Relaxed structures: HfMnInS3

One point defect at a time was put into HfMnInS3: S vacancy (4-fold site); Mn vacancy; In vacancy. The perfect cell has 36 atoms. Its lattice was held, and the atoms relaxed.

HfMnInS3 (Cmcm), spin-polarized, not the ground state, relaxed in r2SCAN:
{"group": "Cmcm", "cell": {"a": 3.693, "b": 13.847, "c": 9.984}, "sites": [["Hf", "4a", 0, 0, 0], ["In", "4c", 0, 0.2695, 0.25], ["Mn", "4c", 0, 0.4173, 0.75], ["S", "4c", 0, 0.0351, 0.75], ["S", "8f", 0, 0.3719, 0.5215]]}

HfMnInS3 (Cmcm), spin-polarized, not the ground state, relaxed in PBEsol:
{"group": "Cmcm", "cell": {"a": 3.558, "b": 13.045, "c": 9.789}, "sites": [["Hf", "4a", 0, 0, 0], ["In", "4c", 0, 0.2597, 0.25], ["Mn", "4c", 0, 0.4167, 0.75], ["S", "4c", 0, 0.0419, 0.75], ["S", "8f", 0, 0.363, 0.5245]]}

A neutral S vacancy (4-fold site) in HfMnInS3 (Cmcm), 36-atom cell, spin-polarized, not the ground state, relaxed in r2SCAN:
{"group": "Amm2", "cell": {"a": 9.984, "b": 11.08, "c": 13.847}, "sites": [["Hf", "4c", 0.2321, 0, 0.6679], ["Hf", "8f", 0.2492, 0.1674, 0.1685], ["In", "2a", 0, 0, 0.9233], ["In", "2b", 0.5, 0, 0.3994], ["In", "4d", 0, 0.1911, 0.4339], ["In", "4e", 0.5, 0.1462, 0.8909], ["Mn", "2a", 0, 0, 0.2585], ["Mn", "2b", 0.5, 0, 0.0938], ["Mn", "4d", 0, 0.1488, 0.7506], ["Mn", "4e", 0.5, 0.1779, 0.5665], ["S", "2a", 0, 0, 0.6204], ["S", "4c", 0.2308, 0, 0.2967], ["S", "4c", 0.2739, 0, 0.0416], ["S", "4d", 0, 0.1699, 0.1409], ["S", "4e", 0.5, 0.1741, 0.2025], ["S", "8f", 0.2324, 0.1643, 0.7945], ["S", "8f", 0.2721, 0.166, 0.5403]]}

A neutral S vacancy (4-fold site) in HfMnInS3 (Cmcm), 36-atom cell, spin-polarized, not the ground state, relaxed in PBEsol:
{"group": "Amm2", "cell": {"a": 9.789, "b": 10.675, "c": 13.045}, "sites": [["Hf", "4c", 0.2356, 0, 0.6715], ["Hf", "8f", 0.2515, 0.1668, 0.1674], ["In", "2a", 0, 0, 0.9273], ["In", "2b", 0.5, 0, 0.4147], ["In", "4d", 0, 0.1727, 0.4249], ["In", "4e", 0.5, 0.15, 0.8933], ["Mn", "2a", 0, 0, 0.2494], ["Mn", "2b", 0.5, 0, 0.0847], ["Mn", "4d", 0, 0.157, 0.7498], ["Mn", "4e", 0.5, 0.1951, 0.5715], ["S", "2a", 0, 0, 0.62], ["S", "4c", 0.2248, 0, 0.305], ["S", "4c", 0.2737, 0, 0.0314], ["S", "4d", 0, 0.1702, 0.1281], ["S", "4e", 0.5, 0.1658, 0.2111], ["S", "8f", 0.2273, 0.1659, 0.805], ["S", "8f", 0.2771, 0.1647, 0.5332]]}

A neutral Mn vacancy in HfMnInS3 (Cmcm), 36-atom cell, spin-polarized, not the ground state, relaxed in r2SCAN:
{"group": "Amm2", "cell": {"a": 9.984, "b": 11.08, "c": 13.847}, "sites": [["Hf", "4c", 0.2507, 0, 0.6654], ["Hf", "8f", 0.258, 0.1635, 0.1646], ["In", "2a", 0, 0, 0.9564], ["In", "2b", 0.5, 0, 0.3817], ["In", "4d", 0, 0.1705, 0.4405], ["In", "4e", 0.5, 0.1581, 0.8984], ["Mn", "2a", 0, 0, 0.2349], ["Mn", "4d", 0, 0.1582, 0.7368], ["Mn", "4e", 0.5, 0.1717, 0.601], ["S", "2a", 0, 0, 0.6174], ["S", "2b", 0.5, 0, 0.7099], ["S", "4c", 0.2191, 0, 0.2952], ["S", "4c", 0.2843, 0, 0.0408], ["S", "4d", 0, 0.1691, 0.1233], ["S", "4e", 0.5, 0.1659, 0.2152], ["S", "8f", 0.2201, 0.1673, 0.7926], ["S", "8f", 0.2814, 0.1682, 0.5385]]}

A neutral Mn vacancy in HfMnInS3 (Cmcm), 36-atom cell, spin-polarized, not the ground state, relaxed in PBEsol:
{"group": "Amm2", "cell": {"a": 9.789, "b": 10.675, "c": 13.045}, "sites": [["Hf", "4c", 0.2465, 0, 0.667], ["Hf", "8f", 0.2531, 0.1654, 0.1644], ["In", "2a", 0, 0, 0.9404], ["In", "2b", 0.5, 0, 0.3973], ["In", "4d", 0, 0.1695, 0.4254], ["In", "4e", 0.5, 0.155, 0.9103], ["Mn", "2a", 0, 0, 0.2458], ["Mn", "4d", 0, 0.1505, 0.7528], ["Mn", "4e", 0.5, 0.1705, 0.5885], ["S", "2a", 0, 0, 0.6184], ["S", "2b", 0.5, 0, 0.706], ["S", "4c", 0.2241, 0, 0.3021], ["S", "4c", 0.2783, 0, 0.0287], ["S", "4d", 0, 0.1718, 0.1273], ["S", "4e", 0.5, 0.1696, 0.2123], ["S", "8f", 0.224, 0.1674, 0.8021], ["S", "8f", 0.2774, 0.1666, 0.5286]]}

A neutral In vacancy in HfMnInS3 (Cmcm), 36-atom cell, spin-polarized, not the ground state, relaxed in r2SCAN:
{"group": "Amm2", "cell": {"a": 9.984, "b": 11.08, "c": 13.847}, "sites": [["Hf", "4c", 0.2508, 0, 0.332], ["Hf", "8f", 0.2501, 0.166, 0.8338], ["In", "2a", 0, 0, 0.6055], ["In", "4d", 0, 0.1641, 0.1039], ["In", "4e", 0.5, 0.1815, 0.5585], ["Mn", "2a", 0, 0, 0.8973], ["Mn", "2b", 0.5, 0, 0.7702], ["Mn", "4d", 0, 0.1671, 0.3986], ["Mn", "4e", 0.5, 0.1669, 0.2684], ["S", "2a", 0, 0, 0.2855], ["S", "2b", 0.5, 0, 0.381], ["S", "4c", 0.2161, 0, 0.9604], ["S", "4c", 0.2828, 0, 0.7058], ["S", "4d", 0, 0.1673, 0.7844], ["S", "4e", 0.5, 0.1673, 0.8815], ["S", "8f", 0.2183, 0.1662, 0.4605], ["S", "8f", 0.2824, 0.167, 0.2057]]}

A neutral In vacancy in HfMnInS3 (Cmcm), 36-atom cell, spin-polarized, not the ground state, relaxed in PBEsol:
{"group": "Amm2", "cell": {"a": 9.789, "b": 10.675, "c": 13.045}, "sites": [["Hf", "4c", 0.249, 0, 0.3321], ["Hf", "8f", 0.2492, 0.166, 0.8336], ["In", "2a", 0, 0, 0.5916], ["In", "4d", 0, 0.1652, 0.0915], ["In", "4e", 0.5, 0.1781, 0.5708], ["Mn", "2a", 0, 0, 0.9081], ["Mn", "2b", 0.5, 0, 0.7574], ["Mn", "4d", 0, 0.1664, 0.4113], ["Mn", "4e", 0.5, 0.1704, 0.2637], ["S", "2a", 0, 0, 0.2865], ["S", "2b", 0.5, 0, 0.3819], ["S", "4c", 0.2197, 0, 0.9692], ["S", "4c", 0.2792, 0, 0.6956], ["S", "4d", 0, 0.1687, 0.7854], ["S", "4e", 0.5, 0.1639, 0.8833], ["S", "8f", 0.2228, 0.1661, 0.4691], ["S", "8f", 0.2825, 0.1664, 0.196]]}
